Relaxed structures: Pd4Ni

The outermost plane of Pd on both faces of a (001) film of Pd4Ni was replaced by Li, Pt or Au. The film has 5 atoms in its cell. They relaxed, at the in-plane lattice that an earlier step gave it.

A (001) film of Pd4Ni, about 9 Å thick ({100} on the underlying cubic axes), spin-polarized, relaxed in PBEsol (GPAW):
5
Lattice="2.716 0 0 0 2.716 0 0 0 20.3624" pbc="T T F"
Pd 1.358 1.358 6.528
Pd 0 0 8.486
Ni 1.358 1.358 10.181
Pd 0 0 11.876
Pd 1.358 1.358 13.835

A (001) film of Pd4Ni, about 9 Å thick ({100} on the underlying cubic axes), spin-polarized, relaxed in r2SCAN (VASP):
5
Lattice="2.716 0 0 0 2.716 0 0 0 20.3624" pbc="T T F"
Pd 1.358 1.358 6.459
Pd 0 0 8.471
Ni 1.358 1.358 10.181
Pd 0 0 11.891
Pd 1.358 1.358 13.903

A (001) film of Pd4Ni, about 9 Å thick ({100} on the underlying cubic axes), spin-polarized, relaxed in LDA (SIESTA):
5
Lattice="2.716 0 0 0 2.716 0 0 0 20.3624" pbc="T T F"
Pd 1.358 1.358 6.64
Pd 0 0 8.544
Ni 1.358 1.358 10.181
Pd 0 0 11.818
Pd 1.358 1.358 13.723

A (001) film of Pd4Ni, about 9 Å thick ({100} on the underlying cubic axes), with Li for the outermost Pd, spin-polarized, relaxed in PBEsol (GPAW):
5
Lattice="2.716 0 0 0 2.716 0 0 0 20.2815" pbc="T T F"
Li 1.358 1.358 6.703
Pd 0 0 8.412
Ni 1.358 1.358 10.141
Pd 0 0 11.869
Li 1.358 1.358 13.579

A (001) film of Pd4Ni, about 9 Å thick ({100} on the underlying cubic axes), with Li for the outermost Pd, spin-polarized, relaxed in r2SCAN (VASP):
5
Lattice="2.716 0 0 0 2.716 0 0 0 20.2815" pbc="T T F"
Li 1.358 1.358 6.69
Pd 0 0 8.392
Ni 1.358 1.358 10.141
Pd 0 0 11.89
Li 1.358 1.358 13.592

A (001) film of Pd4Ni, about 9 Å thick ({100} on the underlying cubic axes), with Li for the outermost Pd, spin-polarized, relaxed in LDA (SIESTA):
5
Lattice="2.716 0 0 0 2.716 0 0 0 20.2815" pbc="T T F"
Li 1.358 1.358 6.842
Pd 0 0 8.463
Ni 1.358 1.358 10.141
Pd 0 0 11.818
Li 1.358 1.358 13.44

A (001) film of Pd4Ni, about 9 Å thick ({100} on the underlying cubic axes), with Pt for the outermost Pd, spin-polarized, relaxed in PBEsol (GPAW):
5
Lattice="2.716 0 0 0 2.716 0 0 0 20.2815" pbc="T T F"
Pt 1.358 1.358 6.467
Pd 0 0 8.439
Ni 1.358 1.358 10.141
Pd 0 0 11.843
Pt 1.358 1.358 13.815

A (001) film of Pd4Ni, about 9 Å thick ({100} on the underlying cubic axes), with Pt for the outermost Pd, spin-polarized, relaxed in r2SCAN (VASP):
5
Lattice="2.716 0 0 0 2.716 0 0 0 20.2815" pbc="T T F"
Pt 1.358 1.358 6.395
Pd 0 0 8.422
Ni 1.358 1.358 10.141
Pd 0 0 11.86
Pt 1.358 1.358 13.887

A (001) film of Pd4Ni, about 9 Å thick ({100} on the underlying cubic axes), with Pt for the outermost Pd, spin-polarized, relaxed in LDA (SIESTA):
5
Lattice="2.716 0 0 0 2.716 0 0 0 20.2815" pbc="T T F"
Pt 1.358 1.358 6.592
Pd 0 0 8.51
Ni 1.358 1.358 10.141
Pd 0 0 11.771
Pt 1.358 1.358 13.689

A (001) film of Pd4Ni, about 9 Å thick ({100} on the underlying cubic axes), with Au for the outermost Pd, spin-polarized, relaxed in PBEsol (GPAW):
5
Lattice="2.716 0 0 0 2.716 0 0 0 20.2815" pbc="T T F"
Au 1.358 1.358 6.333
Pd 0 0 8.445
Ni 1.358 1.358 10.141
Pd 0 0 11.837
Au 1.358 1.358 13.948

A (001) film of Pd4Ni, about 9 Å thick ({100} on the underlying cubic axes), with Au for the outermost Pd, spin-polarized, relaxed in r2SCAN (VASP):
5
Lattice="2.716 0 0 0 2.716 0 0 0 20.2815" pbc="T T F"
Au 1.358 1.358 6.268
Pd 0 0 8.422
Ni 1.358 1.358 10.141
Pd 0 0 11.86
Au 1.358 1.358 14.014

A (001) film of Pd4Ni, about 9 Å thick ({100} on the underlying cubic axes), with Au for the outermost Pd, spin-polarized, relaxed in LDA (SIESTA):
5
Lattice="2.716 0 0 0 2.716 0 0 0 20.2815" pbc="T T F"
Au 1.358 1.358 6.447
Pd 0 0 8.502
Ni 1.358 1.358 10.141
Pd 0 0 11.779
Au 1.358 1.358 13.834
